Relaxed structures: SnSi4C5

Biaxial strain was applied to SnSi4C5 in the (11-20) plane. Positive strain is tensile. Indices refer to the conventional cell of the ordered crystal (P3m1). The atoms and the rest of the lattice relaxed, so that the only stress is the imposed one.

SnSi4C5 (P3m1), +0.5% biaxial strain in the (11-20) plane, relaxed in PBE:
{"group": "Cm", "cell": {"a": 5.558, "b": 3.188, "c": 13.207, "beta": 90.0}, "sites": [["C", "2a", 0.0004, 0, 0.4593], ["C", "2a", 0.1662, 0.5, 0.8419], ["C", "2a", 0.1677, 0.5, 0.271], ["C", "2a", 0.3333, 0, 0.6506], ["C", "2a", 0.499, 0.5, 0.0313], ["Si", "2a", 0.0003, 0, 0.6033], ["Si", "2a", 0.166, 0.5, 0.9862], ["Si", "2a", 0.1674, 0.5, 0.412], ["Si", "2a", 0.3332, 0, 0.7947], ["Sn", "2a", 0.4999, 0.5, 0.1998]]}

SnSi4C5 (P3m1), +1% biaxial strain in the (11-20) plane, relaxed in PBE:
{"group": "Cm", "cell": {"a": 5.586, "b": 3.182, "c": 13.272, "beta": 90.0}, "sites": [["C", "2a", 0.0008, 0, 0.4594], ["C", "2a", 0.1658, 0.5, 0.842], ["C", "2a", 0.1687, 0.5, 0.2711], ["C", "2a", 0.3333, 0, 0.6506], ["C", "2a", 0.4981, 0.5, 0.0313], ["Si", "2a", 0.0005, 0, 0.6032], ["Si", "2a", 0.1654, 0.5, 0.9861], ["Si", "2a", 0.168, 0.5, 0.4119], ["Si", "2a", 0.333, 0, 0.7946], ["Sn", "2a", 0.4998, 0.5, 0.1999]]}

SnSi4C5 (P3m1), +1.5% biaxial strain in the (11-20) plane, relaxed in PBE:
{"group": "Cm", "cell": {"a": 5.614, "b": 3.178, "c": 13.338, "beta": 90.0}, "sites": [["C", "2a", 0.0011, 0, 0.4594], ["C", "2a", 0.1654, 0.5, 0.842], ["C", "2a", 0.1695, 0.5, 0.2712], ["C", "2a", 0.3333, 0, 0.6507], ["C", "2a", 0.4973, 0.5, 0.0313], ["Si", "2a", 0.0007, 0, 0.6031], ["Si", "2a", 0.1649, 0.5, 0.986], ["Si", "2a", 0.1686, 0.5, 0.4118], ["Si", "2a", 0.3329, 0, 0.7945], ["Sn", "2a", 0.4996, 0.5, 0.2]]}

SnSi4C5 (P3m1), +1.5% biaxial strain in the (11-20) plane, other dimensions held, relaxed in PBE:
{"group": "Cm", "cell": {"a": 5.614, "b": 3.193, "c": 13.338, "beta": 90.0}, "sites": [["C", "2a", 0.0009, 0, 0.4594], ["C", "2a", 0.1657, 0.5, 0.842], ["C", "2a", 0.1688, 0.5, 0.2711], ["C", "2a", 0.3333, 0, 0.6506], ["C", "2a", 0.498, 0.5, 0.0313], ["Si", "2a", 0.0005, 0, 0.6032], ["Si", "2a", 0.1653, 0.5, 0.986], ["Si", "2a", 0.1681, 0.5, 0.4118], ["Si", "2a", 0.333, 0, 0.7945], ["Sn", "2a", 0.4997, 0.5, 0.2002]]}
